Computed properties of BiInS2 (R3m)

This crystal was modelled from ScInS2 (R3m) by replacing Sc by Bi.

Structure relaxed by PBEsol in our DFT code. Also run on that structure: the hybrid HSE06 (VASP). Relaxed separately: the machine-learned potential PET-OMat-S.

Computing times, on virtual CPUs of a shared AMD EPYC server
Method | k-points | One run
PBEsol (our DFT code) | 10×10×10 | 41 s on 1 CPU
r2SCAN (GPAW) | 10×10×10 | not given
LMBJ (VASP) | 10×10×10 | not given
B3PW91 (VASP) | 6×6×6 | not given
HSE06 (VASP) | 6×6×6 | not given
PET-OMat-S | n/a | under 1 s on 1 CPU
One run is the wall time to compute the 4-atom cell from scratch, at fixed geometry with those k-points, plus any analysis of its bands, orbitals and charges, which differs between methods.

Spin-orbit coupling is left out of the properties listed below, though the crystal holds Bi. The formation energy's elemental references include the S8 molecule. For the thermal conductivity, force constants were fitted to randomly displaced supercells, with k-meshes of their own, for the phonons' Boltzmann equation with three-phonon, four-phonon and isotope scattering. The crystal is perfect, ordered and at its 0 K volume, and conduction and scattering by electrons are left out. With PBEsol, half of about 90 measured crystals came within a fifth and nine in ten within a factor of 1.7, not counting the softest and most anharmonic, for which no value is given. Heat that tunnels between modes is added, by Wigner's formula. A review of the runs doubts the band gap from r2SCAN (GPAW), as this method may have relaxed the cell to another structure than the given one. A review of the runs doubts the band gap from B3PW91 (VASP), as the step to a band edge, which was taken from another method's bands, may not hold here.

The crystal is trigonal (R3m). Its primitive cell in extended XYZ format, in Å:
4
Lattice="-3.9937 0 0 1.9968 -3.4586 0 1.9968 1.1529 7.4633" pbc="T T T"
S 1.997 -1.153 5.903
S -1.997 -1.153 1.723
Bi 0 -2.306 7.45
In 0 -2.306 3.546

Band gap (eV): PBEsol gives 0.43, HSE06 gives 0.57
Formation energy (eV/atom): PBEsol gives −0.356, PET-OMat-S gives −0.340
Volume per atom (Å³): PBEsol gives 25.77, PET-OMat-S gives 27.66
Mean lattice thermal conductivity at 300 K (W/(m K)): PBEsol gives 0.868

In PBEsol the gap is direct; the valence edge is mainly S p and Bi p; the conduction edge is mainly Bi p and S p. r2SCAN in the program GPAW disagrees on the band gap, giving 1.01 eV. The hybrid B3PW91 in the program VASP disagrees on the band gap, giving 0.81 eV.

At 0 K, PBEsol finds no imaginary vibration at the zone centre.